Computed properties of CrMnS2 (P4/mmm)

This crystal was derived from CrMnTe2 (P4/mmm; itself made from CrTe by substitution) by replacing Te by S. The last PBE run on this cell left a stress of 19.1 GPa, so it isn't at rest in the electronic state that this run found. That state may be a false one, with values that are far off.

How was it computed?
We optimised the atoms and lattice with plane-wave PBE in Quantum ESPRESSO, keeping the symmetry. For comparison we relaxed it with the machine-learned potential SevenNet-l3i5 and r2SCAN (VASP).

Computing times, on virtual CPUs of a shared server
Method | k-points | One run
PBE (Quantum ESPRESSO) | 11×11×8 | 3.5 min on 8 CPUs
r2SCAN (VASP) | 11×11×8 | not given
SevenNet-l3i5 | n/a | 1.1 s on 1 CPU
One run is the wall time to compute the 4-atom cell from scratch, at fixed geometry with those k-points, plus any analysis of its bands, orbitals and charges, which differs between methods.

The density of states is a broadened average over interpolated bands, and can be 20% or more from the value at the Fermi level itself. The formation energy's elemental references include antiferromagnetic fcc Mn and the S8 molecule. The spins were started parallel, and another order may lie lower.

Where are the atoms?
data_CrMnS2
_symmetry_space_group_name_H-M 'P4/mmm'
_symmetry_Int_Tables_number 123
_cell_length_a 3.58
_cell_length_b 3.58
_cell_length_c 5.092
_cell_angle_alpha 90
_cell_angle_beta 90
_cell_angle_gamma 90
loop_
_atom_site_label
_atom_site_fract_x
_atom_site_fract_y
_atom_site_fract_z
Cr1 0.5 0.5 0.5
Mn1 0 0 0
S1 0 0 0.5
S2 0.5 0.5 0

What is known of its stability?
At 0 K, SevenNet-l3i5 finds it unstable, with imaginary vibration in a supercell of 32 atoms (down to 113i cm⁻¹). In PBE it is unstable against its elements.

What does the calculation predict?
Property | PBE | SevenNet-l3i5 | r2SCAN
Formation energy (eV/atom) | 0.331 | −0.477 | n/a
Spin moment per atom (μB) | 0.06 | n/a | 2.24
Volume per atom (Å³) | 16.31 | 16.15 | n/a
Bulk modulus (GPa) | n/a | 76 | n/a
Density of states at E_F (states/eV per atom) | 3.14 | n/a | 0.29

It has no band gap in PBE, and the states at the Fermi level are mainly Cr d and Mn d. In VASP, PBE converged to another spin state.

What has been measured?
A sample of this composition has been made, with a cell that fits Fm-3m (Petrakovskii et al., 1999).